Relaxed structures: MnNiSi

Hydrostatic pressure was applied to MnNiSi. The atoms and the lattice relaxed at each pressure.

MnNiSi (P63/mmc), spin-polarized, relaxed in SOGGA11 (VASP):
{"group": "P6_3/mmc", "cell": {"a": 4.009, "c": 5.287}, "sites": [["Mn", "2a", 0, 0, 0], ["Ni", "2c", "1/3", "2/3", 0.25], ["Si", "2d", "1/3", "2/3", 0.75]]}

MnNiSi (P63/mmc), spin-polarized, relaxed in HSE06 (our DFT code) (doubtful):
{"group": "P6_3/mmc", "cell": {"a": 3.997, "c": 5.406}, "sites": [["Mn", "2a", 0, 0, 0], ["Ni", "2c", "1/3", "2/3", 0.25], ["Si", "2d", "1/3", "2/3", 0.75]]}

MnNiSi (P63/mmc), spin-polarized, relaxed in HISS (our DFT code) (doubtful):
{"group": "P6_3/mmc", "cell": {"a": 3.999, "c": 5.408}, "sites": [["Mn", "2a", 0, 0, 0], ["Ni", "2c", "1/3", "2/3", 0.25], ["Si", "2d", "1/3", "2/3", 0.75]]}

MnNiSi (P63/mmc), at 1.5 GPa, spin-polarized, relaxed in PBEsol (VASP):
{"group": "P6_3/mmc", "cell": {"a": 3.898, "c": 5.028}, "sites": [["Mn", "2a", 0, 0, 0], ["Ni", "2c", "1/3", "2/3", 0.25], ["Si", "2d", "1/3", "2/3", 0.75]]}

MnNiSi (P63/mmc), at 1.5 GPa, spin-polarized, relaxed in LDA (our DFT code):
{"group": "P6_3/mmc", "cell": {"a": 3.856, "c": 4.929}, "sites": [["Mn", "2a", 0, 0, 0], ["Ni", "2c", "1/3", "2/3", 0.25], ["Si", "2d", "1/3", "2/3", 0.75]]}

MnNiSi (P63/mmc), at 1.5 GPa, spin-polarized, relaxed in r2SCAN (our DFT code) (doubtful):
{"group": "P6_3/mmc", "cell": {"a": 3.93, "c": 5.327}, "sites": [["Mn", "2a", 0, 0, 0], ["Ni", "2c", "1/3", "2/3", 0.25], ["Si", "2d", "1/3", "2/3", 0.75]]}

MnNiSi (P63/mmc), at 1.5 GPa, spin-polarized, relaxed in HSE06 (our DFT code) (doubtful):
{"group": "P6_3/mmc", "cell": {"a": 3.986, "c": 5.379}, "sites": [["Mn", "2a", 0, 0, 0], ["Ni", "2c", "1/3", "2/3", 0.25], ["Si", "2d", "1/3", "2/3", 0.75]]}

MnNiSi (P63/mmc), at 1.5 GPa, spin-polarized, relaxed in HISS (our DFT code) (doubtful):
{"group": "P6_3/mmc", "cell": {"a": 3.988, "c": 5.379}, "sites": [["Mn", "2a", 0, 0, 0], ["Ni", "2c", "1/3", "2/3", 0.25], ["Si", "2d", "1/3", "2/3", 0.75]]}

MnNiSi (P63/mmc), at 3 GPa, spin-polarized, relaxed in PBEsol (VASP):
{"group": "P6_3/mmc", "cell": {"a": 3.89, "c": 5.013}, "sites": [["Mn", "2a", 0, 0, 0], ["Ni", "2c", "1/3", "2/3", 0.25], ["Si", "2d", "1/3", "2/3", 0.75]]}

MnNiSi (P63/mmc), at 3 GPa, spin-polarized, relaxed in LDA (our DFT code):
{"group": "P6_3/mmc", "cell": {"a": 3.849, "c": 4.912}, "sites": [["Mn", "2a", 0, 0, 0], ["Ni", "2c", "1/3", "2/3", 0.25], ["Si", "2d", "1/3", "2/3", 0.75]]}

MnNiSi (P63/mmc), at 3 GPa, spin-polarized, relaxed in r2SCAN (our DFT code) (doubtful):
{"group": "P6_3/mmc", "cell": {"a": 3.928, "c": 5.257}, "sites": [["Mn", "2a", 0, 0, 0], ["Ni", "2c", "1/3", "2/3", 0.25], ["Si", "2d", "1/3", "2/3", 0.75]]}

MnNiSi (P63/mmc), at 3 GPa, spin-polarized, relaxed in HSE06 (our DFT code) (doubtful):
{"group": "P6_3/mmc", "cell": {"a": 3.975, "c": 5.354}, "sites": [["Mn", "2a", 0, 0, 0], ["Ni", "2c", "1/3", "2/3", 0.25], ["Si", "2d", "1/3", "2/3", 0.75]]}

MnNiSi (P63/mmc), at 3 GPa, spin-polarized, relaxed in HISS (our DFT code) (doubtful):
{"group": "P6_3/mmc", "cell": {"a": 3.978, "c": 5.352}, "sites": [["Mn", "2a", 0, 0, 0], ["Ni", "2c", "1/3", "2/3", 0.25], ["Si", "2d", "1/3", "2/3", 0.75]]}

MnNiSi (P63/mmc), at 6 GPa, spin-polarized, relaxed in PBEsol (VASP):
{"group": "P6_3/mmc", "cell": {"a": 3.875, "c": 4.979}, "sites": [["Mn", "2a", 0, 0, 0], ["Ni", "2c", "1/3", "2/3", 0.25], ["Si", "2d", "1/3", "2/3", 0.75]]}

MnNiSi (P63/mmc), at 6 GPa, spin-polarized, relaxed in LDA (our DFT code):
{"group": "P6_3/mmc", "cell": {"a": 3.837, "c": 4.881}, "sites": [["Mn", "2a", 0, 0, 0], ["Ni", "2c", "1/3", "2/3", 0.25], ["Si", "2d", "1/3", "2/3", 0.75]]}

MnNiSi (P63/mmc), at 6 GPa, spin-polarized, relaxed in SOGGA11 (VASP):
{"group": "P6_3/mmc", "cell": {"a": 3.966, "c": 5.184}, "sites": [["Mn", "2a", 0, 0, 0], ["Ni", "2c", "1/3", "2/3", 0.25], ["Si", "2d", "1/3", "2/3", 0.75]]}

MnNiSi (P63/mmc), at 6 GPa, spin-polarized, relaxed in r2SCAN (our DFT code) (doubtful):
{"group": "P6_3/mmc", "cell": {"a": 3.921, "c": 5.107}, "sites": [["Mn", "2a", 0, 0, 0], ["Ni", "2c", "1/3", "2/3", 0.25], ["Si", "2d", "1/3", "2/3", 0.75]]}

MnNiSi (P63/mmc), at 6 GPa, spin-polarized, relaxed in HSE06 (our DFT code) (doubtful):
{"group": "P6_3/mmc", "cell": {"a": 3.956, "c": 5.309}, "sites": [["Mn", "2a", 0, 0, 0], ["Ni", "2c", "1/3", "2/3", 0.25], ["Si", "2d", "1/3", "2/3", 0.75]]}

MnNiSi (P63/mmc), at 6 GPa, spin-polarized, relaxed in HISS (our DFT code) (doubtful):
{"group": "P6_3/mmc", "cell": {"a": 3.958, "c": 5.306}, "sites": [["Mn", "2a", 0, 0, 0], ["Ni", "2c", "1/3", "2/3", 0.25], ["Si", "2d", "1/3", "2/3", 0.75]]}
